Tetragonal SrNiSn2Ge from first principles

The starting structure is a calculated one from the Open Quantum Materials Database.

The geometry is from r2SCAN (our DFT code, 500 eV cutoff) under symmetry constraints. Values from PBEsol (our DFT code) follow a separate relaxation.

Computing times, on virtual CPUs of a shared AMD EPYC server
Method | k-points | One run
r2SCAN (our DFT code) | 9×9×9 | 66 s on 1 CPU
PBEsol (our DFT code) | 9×9×9 | 50 s on 1 CPU
r2SCAN+rVV10 (our DFT code) | 9×9×9 | 49 s on 1 CPU
HSE06 (our DFT code) | 7×7×7 | 86 s on 4 CPUs
HISS (our DFT code) | 7×7×7 | 94 s on 4 CPUs
PBEsol+DMFT (w2dynamics) | 10×10×10 | not given
One run is the wall time to compute the 5-atom cell from scratch, at fixed geometry with those k-points, plus any analysis of its bands, orbitals and charges, which differs between methods. DMFT's k-points and times are for primitive cells, which can have fewer atoms, and one run covers its bands and all the iterations of its loop.

The properties listed below are for a state with no moment on Ni. The plasma energy is the unscreened one, from the bands' slopes on the Fermi surface, which was sampled on a fine grid of its own, and not on the k-mesh. It is not the plasmon's energy, which is shifted by transitions between bands. Among metals that have been measured, Drude fits to optical data mostly come within 10% of such values for simple and noble metals. They are up to about 40% lower for transition metals and their compounds, and lower still for strongly correlated ones. The mean over directions is a root mean square. The resistivity is only the part that phonons cause in a perfect, ordered crystal, by the Boltzmann equation with harmonic phonons and no thermal expansion. In tests, half of 74 compounds measured 1.1 to 2 times r2SCAN's value, or 1.2 to 2.1 times PBEsol's, in part from their defects. A quarter measured more, carbides often several times as much, and a few about a third less than was computed. The mean over directions is the inverse of the mean conductivity, and is near a polycrystal's value.

Property | r2SCAN | PBEsol
Formation energy (eV/atom) | −0.450 | −0.507
Volume per atom (Å³) | 22.60 | 22.09
Resistivity from phonons at 300 K (mean over directions), in μΩ cm | 23.8 | 21.6
Drude plasma energy (mean over directions), in eV | 3.95 | 4.03

It has no band gap in r2SCAN. It has none in HSE06 or HISS either. r2SCAN-L in the program VASP has no result, as it failed a test of convergence. Dynamical mean-field theory (PBEsol+DMFT in w2dynamics; U = 8.5 eV and J = 0.93 eV on Ni d) describes the paramagnet at 600 K. Such results depend on U and J. The paramagnet is a Fermi liquid. It has a mass enhancement of 1.1 and no large unscreened d moment.

At 0 K, r2SCAN finds no imaginary vibration in a supercell of 135 atoms.

data_SrNiSn2Ge
_symmetry_space_group_name_H-M 'I4mm'
_symmetry_Int_Tables_number 107
_cell_length_a 4.621
_cell_length_b 4.621
_cell_length_c 10.581
_cell_angle_alpha 90
_cell_angle_beta 90
_cell_angle_gamma 90
loop_
_atom_site_label
_atom_site_fract_x
_atom_site_fract_y
_atom_site_fract_z
Ni1 0 0 0.6448
Ge1 0 0 0.4265
Sr1 0 0 0.9974
Sn1 0 0.5 0.2518